SnPtS2Te2 (Cm)

The starting structure is that of SnS2 (Fd-3m), with half of the S replaced by Te and half of the Sn replaced by Pt in one ordered arrangement.

Method
The geometry is from PBEsol (VASP, 450 eV cutoff) under symmetry constraints. Values from the machine-learned potential PET-MAD-S 1.6 follow a separate relaxation.

Computing times, on virtual CPUs of a shared server
Method | k-points | One run
PBEsol (VASP) | 5×5×5 | 3.7 min on 4 CPUs
r2SCAN (VASP) | 5×5×5 | 4.8 min on 4 CPUs
PET-MAD-S 1.6 | n/a | under 1 s on 1 CPU
One run is the wall time to compute the 12-atom cell from scratch, at fixed geometry with those k-points, plus any analysis of its bands, orbitals and charges, which differs between methods.

The formation energy's elemental references include the S8 molecule.

Structure
data_SnPtS2Te2
_symmetry_space_group_name_H-M 'Cm'
_symmetry_Int_Tables_number 8
_cell_length_a 13.113
_cell_length_b 7.57
_cell_length_c 7.756
_cell_angle_alpha 90
_cell_angle_beta 126.12
_cell_angle_gamma 90
loop_
_atom_site_label
_atom_site_fract_x
_atom_site_fract_y
_atom_site_fract_z
S1 0.3763 0 0.5832
S2 0.11 0.2594 0.6163
S3 0.8782 0 0.5864
Sn1 0.6142 0 0.8543
Sn2 0.6393 0 0.4107
Te1 0.3666 0 0.1326
Te2 0.8874 0 0.1586
Te3 0.1294 0.226 0.1366
Pt1 0.3796 0.2469 0.3842

Sn has 3 S at 2.53 to 2.59 and 3 Te at 2.89 to 2.94 Å.

Properties
Method | Formation energy (eV/atom) | Volume per atom (Å³) | Bulk modulus (GPa)
PBEsol | −0.291 | 25.91 | n/a
PET-MAD-S 1.6 | −0.354 | 26.87 | 38

It has no band gap in PBEsol.

Stability
At 0 K, PET-MAD-S 1.6 finds no imaginary vibration at the zone centre.